Relaxed structures: FeGe2

The outermost plane of Ge on both faces of a (100) film of FeGe2 was replaced by Si, Sn or Pb. The film has 18 atoms in its cell. They relaxed, at the in-plane lattice that an earlier step gave it.

A (100) film of FeGe2, about 9 Å thick, spin-polarized, relaxed in PBEsol:
18
Lattice="5.8071 0 0 0 4.8799 0 0 0 20.6287" pbc="T T F"
Ge 4.61 0 6.509
Ge 1.197 2.44 6.509
Fe 2.904 1.22 7.583
Fe 2.904 3.66 7.583
Ge 0.89 0 8.159
Ge 4.917 2.44 8.159
Ge 3.843 0 9.446
Ge 1.964 2.44 9.446
Fe 0 1.22 10.314
Fe 0 3.66 10.314
Ge 1.964 0 11.182
Ge 3.843 2.44 11.182
Ge 4.917 0 12.47
Ge 0.89 2.44 12.47
Fe 2.904 1.22 13.046
Fe 2.904 3.66 13.046
Ge 1.197 0 14.12
Ge 4.61 2.44 14.12

A (100) film of FeGe2, about 9 Å thick, spin-polarized, relaxed in r2SCAN (doubtful):
18
Lattice="5.8071 0 0 0 4.8799 0 0 0 20.6287" pbc="T T F"
Ge 4.654 0 6.317
Ge 1.153 2.44 6.317
Fe 2.904 1.22 7.509
Fe 2.904 3.66 7.509
Ge 0.828 0 8.011
Ge 4.979 2.44 8.011
Ge 3.923 0 9.349
Ge 1.885 2.44 9.349
Fe 0 1.22 10.314
Fe 0 3.66 10.314
Ge 1.885 0 11.279
Ge 3.923 2.44 11.279
Ge 4.979 0 12.618
Ge 0.828 2.44 12.618
Fe 2.904 1.22 13.119
Fe 2.904 3.66 13.119
Ge 1.153 0 14.312
Ge 4.654 2.44 14.312

A (100) film of FeGe2, about 9 Å thick, with Si for the outermost Ge, spin-polarized, relaxed in PBEsol:
18
Lattice="5.8071 0 0 0 4.8799 0 0 0 20.6094" pbc="T T F"
Si 4.578 0 6.697
Si 1.229 2.44 6.697
Fe 2.904 1.22 7.582
Fe 2.904 3.66 7.582
Ge 0.892 0 8.089
Ge 4.915 2.44 8.089
Ge 3.838 0 9.457
Ge 1.969 2.44 9.457
Fe 0 1.22 10.305
Fe 0 3.66 10.305
Ge 1.969 0 11.152
Ge 3.838 2.44 11.152
Ge 4.915 0 12.521
Ge 0.892 2.44 12.521
Fe 2.904 1.22 13.028
Fe 2.904 3.66 13.028
Si 1.229 0 13.912
Si 4.578 2.44 13.912

A (100) film of FeGe2, about 9 Å thick, with Si for the outermost Ge, spin-polarized, relaxed in r2SCAN (doubtful):
18
Lattice="5.8071 0 0 0 4.8799 0 0 0 20.6094" pbc="T T F"
Si 4.598 0 6.587
Si 1.209 2.44 6.587
Fe 2.904 1.22 7.502
Fe 2.904 3.66 7.502
Ge 0.855 0 7.982
Ge 4.952 2.44 7.982
Ge 3.824 0 9.427
Ge 1.983 2.44 9.427
Fe 0 1.22 10.305
Fe 0 3.66 10.305
Ge 1.983 0 11.183
Ge 3.824 2.44 11.183
Ge 4.952 0 12.627
Ge 0.855 2.44 12.627
Fe 2.904 1.22 13.108
Fe 2.904 3.66 13.108
Si 1.209 0 14.022
Si 4.598 2.44 14.022

A (100) film of FeGe2, about 9 Å thick, with Sn for the outermost Ge, spin-polarized, relaxed in PBEsol:
18
Lattice="5.8071 0 0 0 4.8799 0 0 0 20.6094" pbc="T T F"
Sn 4.742 0 6.094
Sn 1.065 2.44 6.094
Fe 2.904 1.22 7.537
Fe 2.904 3.66 7.537
Ge 0.917 0 8.223
Ge 4.89 2.44 8.223
Ge 3.845 0 9.399
Ge 1.962 2.44 9.399
Fe 0 1.22 10.305
Fe 0 3.66 10.305
Ge 1.962 0 11.21
Ge 3.845 2.44 11.21
Ge 4.89 0 12.386
Ge 0.917 2.44 12.386
Fe 2.904 1.22 13.072
Fe 2.904 3.66 13.072
Sn 1.065 0 14.515
Sn 4.742 2.44 14.515

A (100) film of FeGe2, about 9 Å thick, with Sn for the outermost Ge, spin-polarized, relaxed in r2SCAN (doubtful):
18
Lattice="5.8071 0 0 0 4.8799 0 0 0 20.6094" pbc="T T F"
Sn 4.799 0 5.936
Sn 1.008 2.44 5.936
Fe 2.904 1.22 7.438
Fe 2.904 3.66 7.438
Ge 0.855 0 8.171
Ge 4.952 2.44 8.171
Ge 3.839 0 9.386
Ge 1.968 2.44 9.386
Fe 0 1.22 10.305
Fe 0 3.66 10.305
Ge 1.968 0 11.224
Ge 3.839 2.44 11.224
Ge 4.952 0 12.438
Ge 0.855 2.44 12.438
Fe 2.904 1.22 13.171
Fe 2.904 3.66 13.171
Sn 1.008 0 14.673
Sn 4.799 2.44 14.673

A (100) film of FeGe2, about 9 Å thick, with Pb for the outermost Ge, spin-polarized, relaxed in PBEsol:
18
Lattice="5.8071 0 0 0 4.8799 0 0 0 20.6094" pbc="T T F"
Pb 4.67 0 5.918
Pb 1.138 2.44 5.918
Fe 2.904 1.22 7.558
Fe 2.904 3.66 7.558
Ge 0.91 0 8.217
Ge 4.897 2.44 8.217
Ge 3.851 0 9.401
Ge 1.957 2.44 9.401
Fe 0 1.22 10.305
Fe 0 3.66 10.305
Ge 1.957 0 11.209
Ge 3.851 2.44 11.209
Ge 4.897 0 12.392
Ge 0.91 2.44 12.392
Fe 2.904 1.22 13.051
Fe 2.904 3.66 13.051
Pb 1.138 0 14.691
Pb 4.67 2.44 14.691

A (100) film of FeGe2, about 9 Å thick, with Pb for the outermost Ge, spin-polarized, relaxed in r2SCAN (doubtful):
18
Lattice="5.8071 0 0 0 4.8799 0 0 0 20.6094" pbc="T T F"
Pb 4.657 0 5.731
Pb 1.151 2.44 5.731
Fe 2.904 1.22 7.471
Fe 2.904 3.66 7.471
Ge 0.83 0 8.139
Ge 4.977 2.44 8.139
Ge 3.845 0 9.387
Ge 1.962 2.44 9.387
Fe 0 1.22 10.305
Fe 0 3.66 10.305
Ge 1.962 0 11.222
Ge 3.845 2.44 11.222
Ge 4.977 0 12.47
Ge 0.83 2.44 12.47
Fe 2.904 1.22 13.138
Fe 2.904 3.66 13.138
Pb 1.151 0 14.879
Pb 4.657 2.44 14.879
